Computed properties of Y4Co2Pt2BC (I4/mmm)

Y4Co2Pt2BC was built from Y2CoPtC (P4/mmm) by replacing 50% of the C by B in an ordered pattern.

Structure relaxed by r2SCAN in our DFT code. Relaxed separately: the hybrid HSE06 (our DFT code), PBEsol (our DFT code) and the machine-learned potential PET-OMat-S.

Computing times, on virtual CPUs of a shared Intel Xeon server
Method | k-points | One run
r2SCAN (our DFT code) | 7×7×7 | 3.9 min on 1 CPU
PBEsol (our DFT code) | 7×7×7 | 2 min on 1 CPU
r2SCAN (our DFT code, second run) | 7×7×7 | 2.5 min on 1 CPU
HSE06 (our DFT code) | 7×7×7 | 3.3 min on 12 CPUs
PET-OMat-S | n/a | under 1 s on 1 CPU
PBEsol+DMFT (w2dynamics) | 6×6×6 | not given
One run is the wall time to compute the 10-atom cell from scratch, at fixed geometry with those k-points, plus any analysis of its bands, orbitals and charges, which differs between methods. DMFT's k-points and times are for primitive cells, which can have fewer atoms, and one run covers its bands and all the iterations of its loop.

The properties listed below are for a state with no moment on Co. The formation energy's elemental references include diamond-cubic C. HSE06 tends to make a metal's bands too wide and its moments too large, so a GGA is often nearer to measurement. The density of states is a broadened average over interpolated bands, and can be 20% or more from the value at the Fermi level itself.

The crystal is tetragonal (I4/mmm). Its primitive cell in extended XYZ format, in Å:
10
Lattice="4.9767 0 3.6263 0 4.9767 3.6263 -4.9767 0 3.6263" pbc="T T T"
B 0 0 1.813
C 0 0 5.439
Co 0 0 7.23
Co 0 0 3.649
Y 0 2.519 9.066
Y 0 2.458 5.439
Y -2.458 0 5.439
Y 2.458 0 5.439
Pt -2.488 2.488 3.626
Pt 2.488 2.488 3.626

At 0 K, r2SCAN finds it unstable, with imaginary vibration at the zone centre (down to 70i cm⁻¹).

Property | Method and value
Formation energy (eV/atom) | r2SCAN gives −0.618, HSE06 gives −0.519, PBEsol gives −0.566, PET-OMat-S gives −0.605
Volume per atom (Å³) | r2SCAN gives 17.96, HSE06 gives 17.89, PBEsol gives 17.50, PET-OMat-S gives 18.15
Density of states within 0.4 eV of E_F (states/eV per atom) | r2SCAN gives 0.55, HSE06 gives 0.40, PBEsol gives 0.60

It has no band gap in r2SCAN. It has none in HSE06 either. GAM in the program VASP disagrees on the formation energy, giving −0.150 eV/atom. Dynamical mean-field theory (PBEsol+DMFT in w2dynamics; U = 7.3 eV and J = 0.88 eV on Co d) describes the paramagnet at 600 K. Such results depend on U and J. The paramagnet is a Fermi liquid. It has a mass enhancement of 1.3 and no large unscreened d moment.